Relaxed structures: TaWN2

Films of TaWN2 with (11-20) faces were cut to different thicknesses. Each has the bulk's composition, and bare surfaces. The in-plane lattice was held at the bulk's, and all atoms relaxed.

TaWN2 (P3m1), relaxed in r2SCAN:
{"group": "P3m1", "cell": {"a": 3.038, "c": 12.379}, "sites": [["N", "1b", "1/3", "2/3", 0.014], ["N", "1b", "1/3", "2/3", 0.5164], ["N", "1c", "2/3", "1/3", 0.2656], ["N", "1c", "2/3", "1/3", 0.7617], ["Ta", "1b", "1/3", "2/3", 0.1731], ["Ta", "1c", "2/3", "1/3", 0.4245], ["W", "1b", "1/3", "2/3", 0.6737], ["W", "1c", "2/3", "1/3", 0.921]]}

TaWN2 (P3m1), relaxed in PBEsol:
{"group": "P3m1", "cell": {"a": 3.021, "c": 12.351}, "sites": [["N", "1b", "1/3", "2/3", 0.0131], ["N", "1b", "1/3", "2/3", 0.5164], ["N", "1c", "2/3", "1/3", 0.2654], ["N", "1c", "2/3", "1/3", 0.7621], ["Ta", "1b", "1/3", "2/3", 0.173], ["Ta", "1c", "2/3", "1/3", 0.4246], ["W", "1b", "1/3", "2/3", 0.6739], ["W", "1c", "2/3", "1/3", 0.9215]]}

The (11-20) surface of TaWN2 (P3m1), 4.5 Å film, relaxed in r2SCAN:
24
Lattice="12.3794 0 0 0 5.2611 0 0 0 16.0193" pbc="T T F"
N 0.026 0.82 6.237
N 2.912 4.349 6.198
N 5.891 0.848 6.435
N 9.082 4.579 6.394
Ta 10.457 0.775 6.668
Ta 7.135 4.486 6.724
W 3.999 0.718 6.778
W 1.055 4.477 6.75
W 0.901 1.385 8.01
Ta 7.08 1.724 8.01
N 9.189 1.749 8.01
N 2.846 1.985 8.01
N 12.298 3.272 8.01
N 5.763 3.382 8.01
Ta 10.027 3.717 8.01
W 3.865 3.817 8.01
W 3.999 0.718 9.242
W 1.055 4.477 9.269
Ta 7.135 4.486 9.295
Ta 10.457 0.775 9.351
N 5.891 0.848 9.584
N 9.082 4.579 9.626
N 0.026 0.82 9.782
N 2.912 4.349 9.821

The (11-20) surface of TaWN2 (P3m1), 4.5 Å film, relaxed in PBEsol:
24
Lattice="12.3506 0 0 0 5.2317 0 0 0 16.0193" pbc="T T F"
N 2.911 4.328 6.216
N 0.005 0.841 6.26
N 5.887 0.837 6.431
N 9.078 4.502 6.423
Ta 10.419 0.774 6.687
Ta 7.128 4.461 6.72
W 3.989 0.729 6.781
W 1.053 4.47 6.753
W 0.904 1.437 8.01
Ta 7.034 1.695 8.01
N 9.099 1.715 8.01
N 2.838 1.978 8.01
N 12.252 3.284 8.01
N 5.785 3.388 8.01
Ta 10.056 3.63 8.01
W 3.86 3.769 8.01
W 3.989 0.729 9.238
Ta 10.419 0.774 9.332
W 1.053 4.47 9.266
Ta 7.128 4.461 9.299
N 5.887 0.837 9.588
N 9.078 4.502 9.596
N 0.005 0.841 9.759
N 2.911 4.328 9.803

The (11-20) surface of TaWN2 (P3m1), 6.0 Å film, relaxed in r2SCAN:
32
Lattice="12.3794 0 0 0 5.2611 0 0 0 17.529" pbc="T T F"
N 9.131 4.409 6.101
N 12.343 0.3 6.516
Ta 10.383 0.56 6.454
N 6.095 0.92 6.462
Ta 7.2 4.584 6.626
N 2.852 4.958 6.9
W 4.231 1.065 7.133
W 1.209 4.059 7.082
N 2.517 2.342 7.314
N 9.291 1.785 7.557
N 6.122 3.439 7.799
W 0.763 1.572 7.939
W 4.083 3.635 7.912
N 11.827 3.037 8
Ta 7.264 1.748 8.084
Ta 9.916 3.677 8.054
Ta 7.264 4.379 9.445
N 11.827 0.406 9.529
Ta 9.916 1.046 9.475
W 4.083 1.004 9.617
W 0.763 4.203 9.589
N 6.122 0.809 9.73
N 9.291 4.415 9.972
N 2.517 4.972 10.215
W 1.209 1.429 10.447
W 4.231 3.695 10.396
N 2.852 2.327 10.629
Ta 7.2 1.954 10.903
N 12.343 2.93 11.013
Ta 10.383 3.19 11.075
N 6.095 3.55 11.067
N 9.131 1.779 11.428

The (11-20) surface of TaWN2 (P3m1), 6.0 Å film, relaxed in PBEsol:
32
Lattice="12.3506 0 0 0 5.2317 0 0 0 17.529" pbc="T T F"
N 9.117 4.375 6.124
N 12.319 0.271 6.526
Ta 10.366 0.556 6.475
N 6.081 0.926 6.47
Ta 7.192 4.556 6.641
N 2.847 4.951 6.895
W 4.227 1.072 7.131
W 1.219 4.018 7.081
N 2.521 2.328 7.299
N 9.25 1.772 7.551
N 6.083 3.431 7.814
W 0.755 1.542 7.945
W 4.064 3.633 7.905
N 11.815 3.024 8.013
Ta 7.237 1.757 8.082
Ta 9.888 3.642 8.078
Ta 7.237 4.373 9.447
N 11.815 0.408 9.516
Ta 9.888 1.026 9.451
W 4.064 1.017 9.624
W 0.755 4.158 9.584
N 6.083 0.815 9.715
N 9.25 4.388 9.978
N 2.521 4.944 10.23
W 1.219 1.402 10.448
W 4.227 3.688 10.398
N 2.847 2.335 10.634
Ta 7.192 1.94 10.888
N 12.319 2.887 11.003
Ta 10.366 3.172 11.054
N 6.081 3.541 11.059
N 9.117 1.759 11.405

The (11-20) surface of TaWN2 (P3m1), 7.5 Å film, relaxed in r2SCAN:
40
Lattice="12.3794 0 0 0 5.2611 0 0 0 19.0386" pbc="T T F"
N 9.11 4.564 6.06
N 0.015 0.821 6.225
N 5.997 0.875 6.329
Ta 10.378 0.736 6.431
N 2.853 4.483 6.623
Ta 7.173 4.576 6.563
W 4.188 0.753 6.879
W 0.927 4.504 6.898
N 9.321 1.771 7.728
N 12.107 3.207 7.764
N 6.081 3.463 7.83
Ta 10.095 3.735 7.8
W 4.067 3.479 7.924
W 0.834 1.479 8.02
Ta 7.231 1.715 8.03
N 2.788 1.853 8.042
N 6.134 0.823 9.519
Ta 9.921 0.825 9.519
W 4.128 0.987 9.519
N 11.932 1.271 9.519
Ta 7.209 4.245 9.519
N 9.184 4.165 9.519
N 3.4 4.352 9.519
W 0.065 4.525 9.519
W 0.834 1.479 11.018
Ta 7.231 1.715 11.009
N 2.788 1.853 10.997
W 4.067 3.479 11.114
N 6.081 3.463 11.209
Ta 10.095 3.735 11.239
N 9.321 1.771 11.31
N 12.107 3.207 11.274
W 0.927 4.504 12.141
W 4.188 0.753 12.159
N 2.853 4.483 12.415
Ta 7.173 4.576 12.475
Ta 10.378 0.736 12.608
N 5.997 0.875 12.71
N 0.015 0.821 12.813
N 9.11 4.564 12.979

The (11-20) surface of TaWN2 (P3m1), 7.5 Å film, relaxed in PBEsol:
40
Lattice="12.3506 0 0 0 5.2317 0 0 0 19.0386" pbc="T T F"
N 9.142 4.551 6.149
N 0.057 0.787 6.265
N 5.935 0.877 6.355
Ta 10.408 0.764 6.526
N 2.881 4.409 6.6
Ta 7.183 4.579 6.555
W 4.122 0.721 6.89
W 0.962 4.443 6.925
N 9.231 1.766 7.775
N 12.068 3.153 7.77
N 6.08 3.483 7.793
Ta 10.077 3.679 7.84
W 0.863 1.5 8.045
Ta 7.176 1.704 7.982
W 4.069 3.506 8.028
N 2.837 1.867 8.064
Ta 9.936 0.804 9.519
N 6.115 0.896 9.519
W 4.109 0.952 9.519
N 11.936 1.205 9.519
N 9.079 4.134 9.519
Ta 7.078 4.283 9.519
W 0.206 4.428 9.519
N 3.108 4.353 9.519
W 0.863 1.5 10.994
N 2.837 1.867 10.974
W 4.069 3.506 11.01
Ta 7.176 1.704 11.057
N 6.08 3.483 11.246
Ta 10.077 3.679 11.198
N 9.231 1.766 11.263
N 12.068 3.153 11.269
W 4.122 0.721 12.149
W 0.962 4.443 12.114
N 2.881 4.409 12.438
Ta 10.408 0.764 12.512
Ta 7.183 4.579 12.484
N 5.935 0.877 12.683
N 0.057 0.787 12.774
N 9.142 4.551 12.89
